Relaxed structures: PdSi

In PdSi, every Pd atom was replaced by Ni, Ir or Pt. Each began in the structure of PdSi, and the atoms and the lattice relaxed within its symmetry.

PdSi (P4/nmm), relaxed in MS1 (VASP):
{"group": "P4/nmm", "origin": 2, "cell": {"a": 3.345, "c": 4.998}, "sites": [["Pd", "2c", 0.25, 0.25, 0.8329], ["Si", "2c", 0.25, 0.25, 0.3421]]}

PdSi (P4/nmm), relaxed in HSEsol+SOC (our DFT code):
{"group": "P4/nmm", "origin": 2, "cell": {"a": 3.332, "c": 4.955}, "sites": [["Pd", "2c", 0.25, 0.25, 0.8348], ["Si", "2c", 0.25, 0.25, 0.3421]]}

NiSi (P4/nmm), relaxed in r2SCAN (our DFT code):
{"group": "P4/nmm", "origin": 2, "cell": {"a": 3.119, "c": 4.668}, "sites": [["Ni", "2c", 0.25, 0.25, 0.8435], ["Si", "2c", 0.25, 0.25, 0.3441]]}

NiSi (P4/nmm), relaxed in PBEsol (VASP):
{"group": "P4/nmm", "origin": 2, "cell": {"a": 3.112, "c": 4.682}, "sites": [["Ni", "2c", 0.25, 0.25, 0.8435], ["Si", "2c", 0.25, 0.25, 0.3429]]}

NiSi (P4/nmm), relaxed in LDA (our DFT code):
{"group": "P4/nmm", "origin": 2, "cell": {"a": 3.09, "c": 4.632}, "sites": [["Ni", "2c", 0.25, 0.25, 0.8432], ["Si", "2c", 0.25, 0.25, 0.3417]]}

NiSi (P4/nmm), relaxed in MS1 (VASP):
{"group": "P4/nmm", "origin": 2, "cell": {"a": 3.106, "c": 4.679}, "sites": [["Ni", "2c", 0.25, 0.25, 0.8441], ["Si", "2c", 0.25, 0.25, 0.3413]]}

NiSi (P4/nmm), relaxed in HSE06 (our DFT code):
{"group": "P4/nmm", "origin": 2, "cell": {"a": 3.123, "c": 4.652}, "sites": [["Ni", "2c", 0.25, 0.25, 0.8432], ["Si", "2c", 0.25, 0.25, 0.3419]]}

NiSi (P4/nmm), relaxed in HSEsol+SOC (our DFT code):
{"group": "P4/nmm", "origin": 2, "cell": {"a": 3.097, "c": 4.624}, "sites": [["Ni", "2c", 0.25, 0.25, 0.8439], ["Si", "2c", 0.25, 0.25, 0.3415]]}

IrSi (P4/nmm), unstable to distortion according to a learned potential, relaxed in MS1 (VASP):
{"group": "P4/nmm", "origin": 2, "cell": {"a": 3.227, "c": 5.243}, "sites": [["Ir", "2c", 0.25, 0.25, 0.8122], ["Si", "2c", 0.25, 0.25, 0.3501]]}

IrSi (P4/nmm), unstable to distortion according to a learned potential, relaxed in HSE06 (our DFT code):
{"group": "P4/nmm", "origin": 2, "cell": {"a": 3.216, "c": 5.294}, "sites": [["Ir", "2c", 0.25, 0.25, 0.8076], ["Si", "2c", 0.25, 0.25, 0.3535]]}

IrSi (P4/nmm), unstable to distortion according to a learned potential, relaxed in HSEsol+SOC (our DFT code):
{"group": "P4/nmm", "origin": 2, "cell": {"a": 3.202, "c": 5.242}, "sites": [["Ir", "2c", 0.25, 0.25, 0.8108], ["Si", "2c", 0.25, 0.25, 0.3533]]}

PtSi (P4/nmm), relaxed in MS1 (VASP):
{"group": "P4/nmm", "origin": 2, "cell": {"a": 3.402, "c": 4.924}, "sites": [["Pt", "2c", 0.25, 0.25, 0.8249], ["Si", "2c", 0.25, 0.25, 0.3336]]}

PtSi (P4/nmm), relaxed in HSEsol+SOC (our DFT code):
{"group": "P4/nmm", "origin": 2, "cell": {"a": 3.382, "c": 4.903}, "sites": [["Pt", "2c", 0.25, 0.25, 0.8263], ["Si", "2c", 0.25, 0.25, 0.336]]}

PtSi (P4/nmm), relaxed in AM05 (SIESTA):
{"group": "P4/nmm", "origin": 2, "cell": {"a": 3.392, "c": 4.954}, "sites": [["Pt", "2c", 0.25, 0.25, 0.8252], ["Si", "2c", 0.25, 0.25, 0.3361]]}

NiSi (P4/nmm), held on the lattice of PdSi, relaxed in r2SCAN (our DFT code):
{"group": "P4/nmm", "origin": 2, "cell": {"a": 3.379, "c": 4.977}, "sites": [["Ni", "2c", 0.25, 0.25, 0.8269], ["Si", "2c", 0.25, 0.25, 0.337]]}

NiSi (P4/nmm), held on the lattice of PdSi, relaxed in PBEsol (VASP):
{"group": "P4/nmm", "origin": 2, "cell": {"a": 3.347, "c": 4.991}, "sites": [["Ni", "2c", 0.25, 0.25, 0.8293], ["Si", "2c", 0.25, 0.25, 0.3362]]}

NiSi (P4/nmm), held on the lattice of PdSi, relaxed in LDA (our DFT code):
{"group": "P4/nmm", "origin": 2, "cell": {"a": 3.33, "c": 4.94}, "sites": [["Ni", "2c", 0.25, 0.25, 0.8294], ["Si", "2c", 0.25, 0.25, 0.3334]]}

NiSi (P4/nmm), held on the lattice of PdSi, relaxed in MS1 (VASP):
{"group": "P4/nmm", "origin": 2, "cell": {"a": 3.345, "c": 4.998}, "sites": [["Ni", "2c", 0.25, 0.25, 0.827], ["Si", "2c", 0.25, 0.25, 0.3344]]}

NiSi (P4/nmm), held on the lattice of PdSi, relaxed in HSE06 (our DFT code):
{"group": "P4/nmm", "origin": 2, "cell": {"a": 3.357, "c": 4.99}, "sites": [["Ni", "2c", 0.25, 0.25, 0.8286], ["Si", "2c", 0.25, 0.25, 0.3356]]}

NiSi (P4/nmm), held on the lattice of PdSi, relaxed in HSEsol+SOC (our DFT code):
{"group": "P4/nmm", "origin": 2, "cell": {"a": 3.332, "c": 4.955}, "sites": [["Ni", "2c", 0.25, 0.25, 0.8306], ["Si", "2c", 0.25, 0.25, 0.3345]]}
